Relaxed structures: ZnCdTe2

The amount of In in ZnCdTe2 was varied, by putting it in place of one Cd atom (site 2 of 3) in cells of 36 and 24 atoms. In each cell the atoms and the lattice relaxed.

In substituting for Cd (site 2 of 3) in ZnCdTe2 (P3m1), 11.1% In, spin-polarized, relaxed in r2SCAN (VASP):
{"group": "P31m", "cell": {"a": 7.72, "c": 22.422}, "sites": [["Cd", "1a", 0, 0, 0.1563], ["Cd", "2b", "1/3", "2/3", 0.1525], ["Cd", "2b", "1/3", "2/3", 0.5084], ["Cd", "3c", 0, 0.3415, 0.3286], ["In", "1a", 0, 0, 0.5029], ["Te", "1a", 0, 0, 0.0291], ["Te", "1a", 0, 0, 0.3696], ["Te", "1a", 0, 0, 0.7151], ["Te", "2b", "1/3", "2/3", 0.0268], ["Te", "2b", "1/3", "2/3", 0.382], ["Te", "2b", "1/3", "2/3", 0.7159], ["Te", "3c", 0, 0.3328, 0.8718], ["Te", "3c", 0, 0.3364, 0.5606], ["Te", "3c", 0, 0.3369, 0.2028], ["Zn", "1a", 0, 0, 0.8341], ["Zn", "2b", "1/3", "2/3", 0.8347], ["Zn", "3c", 0, 0.3322, 0.9908], ["Zn", "3c", 0, 0.3343, 0.6795]]}

In substituting for Cd (site 2 of 3) in ZnCdTe2 (P3m1), 11.1% In, spin-polarized, relaxed in PBEsol (VASP):
{"group": "P31m", "cell": {"a": 7.666, "c": 22.122}, "sites": [["Cd", "1a", 0, 0, 0.8445], ["Cd", "2b", "1/3", "2/3", 0.4935], ["Cd", "2b", "1/3", "2/3", 0.8471], ["Cd", "3c", 0, 0.6627, 0.6712], ["In", "1a", 0, 0, 0.4931], ["Te", "1a", 0, 0, 0.286], ["Te", "1a", 0, 0, 0.6252], ["Te", "1a", 0, 0, 0.9715], ["Te", "2b", "1/3", "2/3", 0.2844], ["Te", "2b", "1/3", "2/3", 0.6197], ["Te", "2b", "1/3", "2/3", 0.9733], ["Te", "3c", 0, 0.6589, 0.44], ["Te", "3c", 0, 0.6644, 0.7971], ["Te", "3c", 0, 0.6675, 0.1289], ["Zn", "1a", 0, 0, 0.166], ["Zn", "2b", "1/3", "2/3", 0.1644], ["Zn", "3c", 0, 0.6646, 0.3198], ["Zn", "3c", 0, 0.668, 0.0093]]}

In substituting for Cd (site 2 of 3) in ZnCdTe2 (P3m1), 16.7% In, spin-polarized, relaxed in r2SCAN (VASP):
24
Lattice="4.4532 0 0 -2.2266 -3.8566 0 0 0 -45.1076" pbc="T T T"
Zn 2.227 -1.286 -44.724
Te 2.227 -1.286 -42.063
Zn 0 -2.571 -41.229
Te 0 -2.571 -38.569
Zn 2.227 -1.286 -37.745
Te 2.227 -1.286 -35.092
Cd 0 -2.571 -34
Te 0 -2.571 -31.178
Cd 2.227 -1.286 -30.085
Te 2.227 -1.286 -27.261
Cd 0 -2.571 -26.163
Te 0 -2.571 -23.33
Zn 2.227 -1.286 -22.503
Te 2.227 -1.286 -19.836
Zn 0 -2.571 -19.002
Te 0 -2.571 -16.337
Zn 2.227 -1.286 -15.533
Te 2.227 -1.286 -12.862
In 0 -2.571 -11.415
Te 0 -2.571 -8.333
Cd 2.227 -1.286 -7.201
Te 2.227 -1.286 -4.378
Cd 0 -2.571 -3.279
Te 0 -2.571 -0.447

In substituting for Cd (site 2 of 3) in ZnCdTe2 (P3m1), 16.7% In, spin-polarized, relaxed in PBEsol (VASP) (doubtful):
24
Lattice="4.4218 0 0 -2.2109 -3.8294 0 0 0 -44.6013" pbc="T T T"
Zn 2.211 -1.276 -44.245
Te 2.211 -1.276 -41.602
Zn 0 -2.553 -40.78
Te 0 -2.553 -38.137
Zn 2.211 -1.276 -37.324
Te 2.211 -1.276 -34.69
Cd 0 -2.553 -33.61
Te 0 -2.553 -30.816
Cd 2.211 -1.276 -29.738
Te 2.211 -1.276 -26.943
Cd 0 -2.553 -25.861
Te 0 -2.553 -23.056
Zn 2.211 -1.276 -22.243
Te 2.211 -1.276 -19.596
Zn 0 -2.553 -18.782
Te 0 -2.553 -16.133
Zn 2.211 -1.276 -15.347
Te 2.211 -1.276 -12.683
In 0 -2.553 -11.278
Te 0 -2.553 -8.283
Cd 2.211 -1.276 -7.147
Te 2.211 -1.276 -4.35
Cd 0 -2.553 -3.263
Te 0 -2.553 -0.46
